Relaxed structures: CrZn3

In CrZn3, the spins of the Cr atoms were started parallel, alternating in sign from one plane of Cr to the next, or absent. The atoms, the lattice and the sizes of the moments relaxed in each state.

CrZn3 (I4/mmm), spins ferromagnetic, relaxed in PBEsol:
{"group": "I4/mmm", "cell": {"a": 3.812, "c": 14.801}, "sites": [["Cr", "4e", 0, 0, 0.1216], ["Zn", "4c", 0, 0.5, 0], ["Zn", "4d", 0, 0.5, 0.25], ["Zn", "4e", 0, 0, 0.37]]}

CrZn3 (I4/mmm), spins ferromagnetic, relaxed in r2SCAN (doubtful):
{"group": "I4/mmm", "cell": {"a": 3.874, "c": 15.175}, "sites": [["Cr", "4e", 0, 0, 0.1229], ["Zn", "4c", 0, 0.5, 0], ["Zn", "4d", 0, 0.5, 0.25], ["Zn", "4e", 0, 0, 0.3702]]}

CrZn3 (I4/mmm), spins alternating (001) planes, relaxed in PBEsol:
{"group": "I4/mmm", "cell": {"a": 3.738, "c": 15.57}, "sites": [["Cr", "4e", 0, 0, 0.1184], ["Zn", "4c", 0, 0.5, 0], ["Zn", "4d", 0, 0.5, 0.25], ["Zn", "4e", 0, 0, 0.3707]]}

CrZn3 (I4/mmm), spins alternating (001) planes, relaxed in r2SCAN:
{"group": "I4/mmm", "cell": {"a": 3.809, "c": 15.864}, "sites": [["Cr", "4e", 0, 0, 0.1192], ["Zn", "4c", 0, 0.5, 0], ["Zn", "4d", 0, 0.5, 0.25], ["Zn", "4e", 0, 0, 0.3699]]}

CrZn3 (I4/mmm), spins alternating (100) planes, relaxed in PBEsol:
{"group": "I4/mmm", "cell": {"a": 3.778, "c": 15.243}, "sites": [["Cr", "4e", 0, 0, 0.1186], ["Zn", "4c", 0, 0.5, 0], ["Zn", "4d", 0, 0.5, 0.25], ["Zn", "4e", 0, 0, 0.3703]]}

CrZn3 (I4/mmm), spins alternating (100) planes, relaxed in r2SCAN:
{"group": "I4/mmm", "cell": {"a": 3.837, "c": 15.673}, "sites": [["Cr", "4e", 0, 0, 0.12], ["Zn", "4c", 0, 0.5, 0], ["Zn", "4d", 0, 0.5, 0.25], ["Zn", "4e", 0, 0, 0.3691]]}

CrZn3 (started in I4/mmm), spins alternating (110) planes, relaxed in PBEsol:
{"group": "Fmmm", "cell": {"a": 5.347, "b": 5.358, "c": 15.044}, "sites": [["Cr", "8i", 0, 0, 0.1201], ["Zn", "8e", 0.25, 0.25, 0], ["Zn", "8f", 0.25, 0.25, 0.25], ["Zn", "8i", 0, 0, 0.3708]]}

CrZn3 (I4/mmm), no spin, relaxed in PBEsol:
{"group": "I4/mmm", "cell": {"a": 3.662, "c": 15.42}, "sites": [["Cr", "4e", 0, 0, 0.116], ["Zn", "4c", 0, 0.5, 0], ["Zn", "4d", 0, 0.5, 0.25], ["Zn", "4e", 0, 0, 0.371]]}

CrZn3 (I4/mmm), no spin, relaxed in r2SCAN:
{"group": "I4/mmm", "cell": {"a": 3.683, "c": 15.457}, "sites": [["Cr", "4e", 0, 0, 0.1161], ["Zn", "4c", 0, 0.5, 0], ["Zn", "4d", 0, 0.5, 0.25], ["Zn", "4e", 0, 0, 0.3709]]}
